Relaxed structures: K2PbSnGeSe4

In K2PbSnGeSe4, every Se atom was replaced by S or Te. Each began in the structure of K2PbSnGeSe4, and the atoms and the lattice relaxed within its symmetry.

K2PbSnGeSe4 (Cm), relaxed in r2SCAN (VASP):
{"group": "Cm", "cell": {"a": 17.38, "b": 4.089, "c": 8.575, "beta": 118.62}, "sites": [["Ge", "2a", 0.1985, 0.5, 0.0578], ["K", "2a", 0.1154, 0, 0.5304], ["K", "2a", 0.3831, 0.5, 0.4587], ["Pb", "2a", 0.0003, 0, 0.9994], ["Se", "2a", 0.052, 0.5, 0.7943], ["Se", "2a", 0.1955, 0, 0.2511], ["Se", "2a", 0.3039, 0.5, 0.7373], ["Se", "2a", 0.4563, 0, 0.2209], ["Sn", "2a", 0.2949, 0, 0.9501]]}

K2PbSnGeS4 (Cm), relaxed in PBEsol (GPAW):
{"group": "Cm", "cell": {"a": 16.744, "b": 3.913, "c": 8.162, "beta": 118.39}, "sites": [["Ge", "2a", 0.1967, 0.5, 0.0592], ["K", "2a", 0.1147, 0, 0.5265], ["K", "2a", 0.3834, 0.5, 0.4616], ["Pb", "2a", 0.0005, 0, 0.9991], ["S", "2a", 0.0539, 0.5, 0.7968], ["S", "2a", 0.193, 0, 0.2467], ["S", "2a", 0.306, 0.5, 0.7403], ["S", "2a", 0.4551, 0, 0.2195], ["Sn", "2a", 0.2966, 0, 0.9502]]}

K2PbSnGeTe4 (Cm), relaxed in PBEsol (GPAW):
{"group": "Cm", "cell": {"a": 17.762, "b": 4.271, "c": 8.959, "beta": 118.04}, "sites": [["Ge", "2a", 0.2959, 0, 0.9415], ["K", "2a", 0.1156, 0, 0.5471], ["K", "2a", 0.3845, 0.5, 0.4606], ["Pb", "2a", 0.0006, 0, 0.0026], ["Sn", "2a", 0.2108, 0.5, 0.0483], ["Te", "2a", 0.0404, 0.5, 0.7774], ["Te", "2a", 0.1991, 0, 0.2694], ["Te", "2a", 0.302, 0.5, 0.7414], ["Te", "2a", 0.451, 0, 0.2116]]}

K2PbSnGeS4 (Cm), held on the lattice of K2PbSnGeSe4, relaxed in r2SCAN (VASP):
{"group": "Cm", "cell": {"a": 17.379, "b": 4.09, "c": 8.573, "beta": 118.61}, "sites": [["Ge", "2a", 0.1933, 0.5, 0.0554], ["K", "2a", 0.1196, 0, 0.5203], ["K", "2a", 0.3755, 0.5, 0.4578], ["Pb", "2a", 0.0013, 0, 0.0019], ["S", "2a", 0.054, 0.5, 0.8138], ["S", "2a", 0.1917, 0, 0.2347], ["S", "2a", 0.3103, 0.5, 0.7548], ["S", "2a", 0.4541, 0, 0.2098], ["Sn", "2a", 0.3002, 0, 0.9514]]}

K2PbSnGeS4 (Cm), held on the lattice of K2PbSnGeSe4, relaxed in PBEsol (GPAW):
{"group": "Cm", "cell": {"a": 17.126, "b": 4.041, "c": 8.458, "beta": 118.3}, "sites": [["Ge", "2a", 0.1939, 0.5, 0.0547], ["K", "2a", 0.1196, 0, 0.5207], ["K", "2a", 0.377, 0.5, 0.4594], ["Pb", "2a", 0.0008, 0, 0.0012], ["S", "2a", 0.0524, 0.5, 0.8093], ["S", "2a", 0.192, 0, 0.2354], ["S", "2a", 0.3096, 0.5, 0.7533], ["S", "2a", 0.4553, 0, 0.2125], ["Sn", "2a", 0.2995, 0, 0.9535]]}
